Computed properties of Ba3PbTe4 (Pm-3m)

Ba3PbTe4 was derived from BaTe (Fm-3m) by replacing 25% of the Ba by Pb in an ordered pattern.

Structure relaxed by PBEsol in the program VASP. Also run on that structure: the hybrid HSE06@PBE (GPAW) and GLLB-SC (GPAW). Relaxed separately: the machine-learned potential PET-OMAD-S.

Computing times, on virtual CPUs of a shared server
Method | k-points | One run
PBEsol (VASP) | 4×4×4 | not given
GLLB-SC (GPAW) | 4×4×4 | 93 s on 2 CPUs
HSE06@PBE (GPAW) | 2×2×2 | 2.1 min on 2 CPUs
PET-OMAD-S | n/a | under 1 s on 1 CPU
One run is the wall time to compute the 8-atom cell from scratch, at fixed geometry with those k-points, plus any analysis of its bands, orbitals and charges, which differs between methods.

A machine-learned potential finds that this structure, once disturbed, distorts and gains at least 18 meV per atom. Spin-orbit coupling is left out of the properties listed below, though the crystal holds Pb and Te.

The crystal is cubic (Pm-3m). Its primitive cell in POSCAR format:
Ba3PbTe4
1.0
0 0 -6.8381
0 -6.8381 0
-6.8381 0 0
Te Pb Ba
4 1 3
Direct
0.5 0.5 0.5
0.5 0 0
0 0.5 0
0 0 0.5
0 0 0
0 0.5 0.5
0.5 0 0.5
0.5 0.5 0

Ba has 6 Te at 3.42 Å.

Property | Method and value
Band gap (eV) | PBEsol gives 1.13, HSE06@PBE gives 1.63, GLLB-SC gives 2.39
Formation energy (eV/atom) | PBEsol gives −1.397, PET-OMAD-S gives −1.383
Volume per atom (Å³) | PBEsol gives 39.97, PET-OMAD-S gives 39.93
Bulk modulus (GPa) | PBEsol gives 34, PET-OMAD-S gives 32
Harmonic-mean electron mass (m_e) | PBEsol gives 0.162, GLLB-SC gives 0.196
Harmonic-mean hole mass (m_e) | PBEsol gives 0.40, GLLB-SC gives 0.47
Long-wavelength refractive index | PBEsol gives 3.02
Shear modulus (GPa) | PBEsol gives 17, PET-OMAD-S gives 16

In PBEsol the gap is indirect; the valence edge is mainly Te p; the conduction edge is mainly Pb p.

At 0 K, PBEsol finds it unstable, with imaginary vibration at the zone centre (down to 52i cm⁻¹).